Computed properties of YAuOS (R-3m)

YAuOS was built from YAgOSe (R-3m) by replacing Se by S, then replacing Ag by Au.

Our DFT code relaxed the cell in r2SCAN, with our DFT code's soft PAW datasets, plane waves to 500 eV, Gaussian smearing of 0.1 eV. A copy was also relaxed with PBEsol (our DFT code), the machine-learned potential SevenNet-l3i5 and GAM (VASP).

Computing times, on virtual CPUs of a shared AMD EPYC server
Method | k-points | One run
r2SCAN (our DFT code) | 11×11×11 | 1.9 min on 1 CPU
PBEsol (our DFT code) | 11×11×11 | 76 s on 1 CPU
GAM (VASP) | 11×11×11 | not given
r2SCAN (our DFT code, second run) | 11×11×11 | 97 s on 1 CPU
HSE06 (our DFT code) | 10×10×10 | 45 s on 16 CPUs
SevenNet-l3i5 | n/a | under 1 s on 1 CPU
One run is the wall time to compute the 8-atom cell from scratch, at fixed geometry with those k-points, plus any analysis of its bands, orbitals and charges, which differs between methods.

A machine-learned potential finds that this structure, once disturbed, distorts and gains at least 67 meV per atom. The formation energy's elemental references include the S8 molecule. GAM is a nonseparable gradient functional of the Minnesota family, made for molecules, including those with transition metals. The density of states is a broadened average over interpolated bands, and can be 20% or more from the value at the Fermi level itself.

The crystal is trigonal (R-3m). Its primitive cell in extended XYZ format, in Å:
8
Lattice="1.9203 3.3261 0 -1.9203 3.3261 0 0 -2.2174 10.9268" pbc="T T T"
O 0 0 10.076
O 0 4.435 0.851
S 0 0 3.227
S 0 4.435 7.7
Y 0 2.217 1.414
Y 0 2.217 9.512
Au 0 0 6.326
Au 0 4.435 4.601

At 0 K, r2SCAN finds it unstable, with imaginary vibration at the zone centre (down to 69i cm⁻¹).

Property | r2SCAN | PBEsol | SevenNet-l3i5 | GAM
Formation energy (eV/atom) | −2.006 | −1.853 | −1.769 | −1.483
Volume per atom (Å³) | 17.45 | 16.89 | 17.92 | 18.44
Density of states at E_F (states/eV per atom) | 0.16 | 0.17 | n/a | 0.10
Highest phonon at Γ (cm⁻¹) | 461 | 453 | 442 | n/a

It has no band gap in r2SCAN, and the states at the Fermi level are mainly S p and Au d.